Relaxed structures: Mo2IrRh

One point defect at a time was put into Mo2IrRh: Rh-on-Mo antisite (site 1 of 2); Mo vacancy (site 2 of 2). The perfect cell has 32 atoms. Its lattice was held, and the atoms relaxed.

Mo2IrRh (Pmm2), relaxed in r2SCAN:
{"group": "Pmm2", "cell": {"a": 2.747, "b": 4.419, "c": 4.813}, "sites": [["Ir", "1d", 0.5, 0.5, 0.1556], ["Mo", "1a", 0, 0, 0.9997], ["Mo", "1b", 0, 0.5, 0.6578], ["Rh", "1c", 0.5, 0, 0.5057]]}

Mo2IrRh (Pmm2), relaxed in r2SCAN+SOC:
{"group": "Pmm2", "cell": {"a": 2.748, "b": 4.418, "c": 4.815}, "sites": [["Ir", "1d", 0.5, 0.5, 0.1559], ["Mo", "1a", 0, 0, 0.9995], ["Mo", "1b", 0, 0.5, 0.6579], ["Rh", "1c", 0.5, 0, 0.5055]]}

A neutral Rh-on-Mo antisite (site 1 of 2) in Mo2IrRh (Pmm2), 32-atom cell, relaxed in r2SCAN:
{"group": "Imm2", "cell": {"a": 8.837, "b": 10.989, "c": 9.627}, "sites": [["Ir", "8e", 0.249, 0.1237, 0.0776], ["Ir", "8e", 0.2497, 0.3754, 0.0784], ["Mo", "2a", 0, 0, 0.4995], ["Mo", "2b", 0, 0.5, 0.4998], ["Mo", "2b", 0, 0.5, 0.9982], ["Mo", "4c", 0.2486, 0.5, 0.8297], ["Mo", "4c", 0.249, 0, 0.8318], ["Mo", "4d", 0, 0.2501, 0.5003], ["Mo", "4d", 0, 0.2513, 0.0013], ["Mo", "8e", 0.2494, 0.2486, 0.3285], ["Rh", "2a", 0, 0, 0.0002], ["Rh", "4d", 0, 0.1239, 0.7523], ["Rh", "4d", 0, 0.1248, 0.251], ["Rh", "4d", 0, 0.3747, 0.7514], ["Rh", "4d", 0, 0.3759, 0.2521]]}

A neutral Rh-on-Mo antisite (site 1 of 2) in Mo2IrRh (Pmm2), 32-atom cell, relaxed in PBEsol:
{"group": "Imm2", "cell": {"a": 8.795, "b": 10.94, "c": 9.571}, "sites": [["Ir", "8e", 0.2491, 0.3762, 0.0779], ["Ir", "8e", 0.2497, 0.1246, 0.0785], ["Mo", "2a", 0, 0, 0.4999], ["Mo", "2a", 0, 0, 0.9984], ["Mo", "2b", 0, 0.5, 0.4995], ["Mo", "4c", 0.2488, 0, 0.8296], ["Mo", "4c", 0.2489, 0.5, 0.8315], ["Mo", "4d", 0, 0.2489, 0.0011], ["Mo", "4d", 0, 0.2498, 0.5004], ["Mo", "8e", 0.2494, 0.2513, 0.3285], ["Rh", "2b", 0, 0.5, 0.0001], ["Rh", "4d", 0, 0.1241, 0.2519], ["Rh", "4d", 0, 0.1252, 0.7514], ["Rh", "4d", 0, 0.3752, 0.2509], ["Rh", "4d", 0, 0.3759, 0.7521]]}

A neutral Rh-on-Mo antisite (site 1 of 2) in Mo2IrRh (Pmm2), 32-atom cell, relaxed in r2SCAN+SOC:
{"group": "Imm2", "cell": {"a": 8.835, "b": 10.991, "c": 9.629}, "sites": [["Ir", "8e", 0.2489, 0.1237, 0.0777], ["Ir", "8e", 0.2497, 0.3754, 0.0785], ["Mo", "2a", 0, 0, 0.4994], ["Mo", "2b", 0, 0.5, 0.4998], ["Mo", "2b", 0, 0.5, 0.9981], ["Mo", "4c", 0.2486, 0.5, 0.8297], ["Mo", "4c", 0.249, 0, 0.8318], ["Mo", "4d", 0, 0.2501, 0.5002], ["Mo", "4d", 0, 0.2514, 0.0013], ["Mo", "8e", 0.2494, 0.2487, 0.3286], ["Rh", "2a", 0, 0, 0.0001], ["Rh", "4d", 0, 0.124, 0.7522], ["Rh", "4d", 0, 0.1248, 0.2509], ["Rh", "4d", 0, 0.3747, 0.7513], ["Rh", "4d", 0, 0.376, 0.252]]}

A neutral Mo vacancy (site 2 of 2) in Mo2IrRh (Pmm2), 32-atom cell, relaxed in r2SCAN:
{"group": "Imm2", "cell": {"a": 8.837, "b": 10.989, "c": 9.627}, "sites": [["Ir", "4d", 0, 0.1242, 0.8266], ["Ir", "4d", 0, 0.1244, 0.3291], ["Ir", "4d", 0, 0.3753, 0.3294], ["Ir", "4d", 0, 0.3769, 0.8283], ["Mo", "2a", 0, 0, 0.5776], ["Mo", "2b", 0, 0.5, 0.0816], ["Mo", "2b", 0, 0.5, 0.5802], ["Mo", "4c", 0.2459, 0, 0.2426], ["Mo", "4c", 0.2476, 0.5, 0.2509], ["Mo", "4d", 0, 0.2468, 0.0756], ["Mo", "4d", 0, 0.2496, 0.5784], ["Mo", "8e", 0.2488, 0.2495, 0.7508], ["Rh", "8e", 0.2458, 0.1228, 0.0052], ["Rh", "8e", 0.2484, 0.376, 0.0029]]}

A neutral Mo vacancy (site 2 of 2) in Mo2IrRh (Pmm2), 32-atom cell, relaxed in PBEsol:
{"group": "Imm2", "cell": {"a": 8.795, "b": 10.94, "c": 9.571}, "sites": [["Ir", "4d", 0, 0.1243, 0.8269], ["Ir", "4d", 0, 0.1244, 0.3296], ["Ir", "4d", 0, 0.3753, 0.3291], ["Ir", "4d", 0, 0.3769, 0.8283], ["Mo", "2a", 0, 0, 0.5778], ["Mo", "2b", 0, 0.5, 0.0814], ["Mo", "2b", 0, 0.5, 0.5798], ["Mo", "4c", 0.2459, 0, 0.243], ["Mo", "4c", 0.2483, 0.5, 0.251], ["Mo", "4d", 0, 0.2466, 0.0762], ["Mo", "4d", 0, 0.2498, 0.5783], ["Mo", "8e", 0.2492, 0.2496, 0.7508], ["Rh", "8e", 0.2466, 0.123, 0.0046], ["Rh", "8e", 0.2483, 0.376, 0.0028]]}

A neutral Mo vacancy (site 2 of 2) in Mo2IrRh (Pmm2), 32-atom cell, relaxed in r2SCAN+SOC:
{"group": "Imm2", "cell": {"a": 8.835, "b": 10.991, "c": 9.629}, "sites": [["Ir", "4d", 0, 0.1231, 0.8284], ["Ir", "4d", 0, 0.1247, 0.3294], ["Ir", "4d", 0, 0.3757, 0.3293], ["Ir", "4d", 0, 0.3758, 0.8269], ["Mo", "2a", 0, 0, 0.0817], ["Mo", "2a", 0, 0, 0.5803], ["Mo", "2b", 0, 0.5, 0.5777], ["Mo", "4c", 0.246, 0.5, 0.2425], ["Mo", "4c", 0.2478, 0, 0.2508], ["Mo", "4d", 0, 0.2504, 0.5783], ["Mo", "4d", 0, 0.2533, 0.0757], ["Mo", "8e", 0.2488, 0.2505, 0.7507], ["Rh", "8e", 0.246, 0.3771, 0.0051], ["Rh", "8e", 0.2484, 0.124, 0.0029]]}
